Relaxed structures: NbSnPtS6

Sheets with different numbers of layers were taken from layered NbSnPtS6, stacked as in the bulk. Each sheet stands free in vacuum, and its atoms and in-plane lattice relaxed.

A sheet of NbSnPtS6 (Cm), 1 layer, relaxed in PBE+D3(BJ) (VASP):
9
Lattice="3.5008 0 0 -1.7504 9.0352 0 0 0 16.1361" pbc="T T F"
S 0 2.027 6.515
S 1.75 4.893 6.546
S 0 8.267 6.685
Sn 0 6.018 7.95
Pt 0 0.162 8.074
Nb 1.75 2.72 8.134
S 1.75 7.211 9.412
S 0 3.945 9.452
S 1.75 0.899 9.615

A sheet of NbSnPtS6 (Cm), 2 layers, relaxed in PBE+D3(BJ) (VASP):
18
Lattice="3.5103 0 0 -1.7551 9.013 0 0 0 21.7798" pbc="T T F"
S 0 1.997 6.492
S 1.755 4.866 6.526
S 0 8.253 6.692
Sn 0 5.993 7.927
Pt 0 0.17 8.08
Nb 1.755 2.683 8.104
S 0 3.901 9.41
S 1.755 7.17 9.391
S 1.755 0.915 9.651
S 1.755 4.859 12.161
S 0 2.027 12.314
S 0 7.693 12.251
Sn 1.755 8.82 13.646
Pt 1.755 2.983 13.697
Nb 0 5.536 13.772
S 1.755 1.026 15.071
S 1.755 6.735 15.128
S 0 3.719 15.245
